Computed properties of Ru2B3C (Pmn21)

The starting structure is that of RuB2 (Pmmn), with 1/4 of the B replaced by C in one ordered arrangement.

The geometry is from PBE (VASP, 520 eV cutoff) under symmetry constraints. Values from the machine-learned potential PET-OMat-S follow a separate relaxation.

Computing times, on virtual CPUs of a shared server
Method | k-points | One run
PBE (VASP) | 11×4×7 | 3.5 min on 1 CPU
r2SCAN+rVV10 (VASP) | 11×4×7 | 3.7 min on 4 CPUs
PET-OMat-S | n/a | under 1 s on 1 CPU
One run is the wall time to compute the 12-atom cell from scratch, at fixed geometry with those k-points, plus any analysis of its bands, orbitals and charges, which differs between methods.

A machine-learned potential finds that this structure, once disturbed, distorts and gains at least 39 meV per atom. The density of states is a broadened average over interpolated bands, and can be 20% or more from the value at the Fermi level itself. The formation energy's elemental references include diamond-cubic C.

data_Ru2B3C
_symmetry_space_group_name_H-M 'Pmn21'
_symmetry_Int_Tables_number 31
_cell_length_a 2.806
_cell_length_b 8.264
_cell_length_c 4.606
_cell_angle_alpha 90
_cell_angle_beta 90
_cell_angle_gamma 90
loop_
_atom_site_label
_atom_site_fract_x
_atom_site_fract_y
_atom_site_fract_z
B1 0 0.5512 0.8263
B2 0 0.0682 0.8016
B3 0 0.0673 0.1898
C1 0 0.5477 0.1876
Ru1 0 0.309 0.0009
Ru2 0 0.8317 0.9938

Property | Method and value
Formation energy (eV/atom) | PBE gives 0.023, PET-OMat-S gives 0.030
Volume per atom (Å³) | PBE gives 8.90, PET-OMat-S gives 8.81
Density of states within 0.4 eV of E_F (states/eV per atom) | PBE gives 0.47

It has no band gap in PBE, and the states at the Fermi level are mainly Ru d.

At 0 K, PET-OMat-S finds it unstable, with imaginary vibration at the zone centre (down to 118i cm⁻¹). In PBE it is unstable against its elements.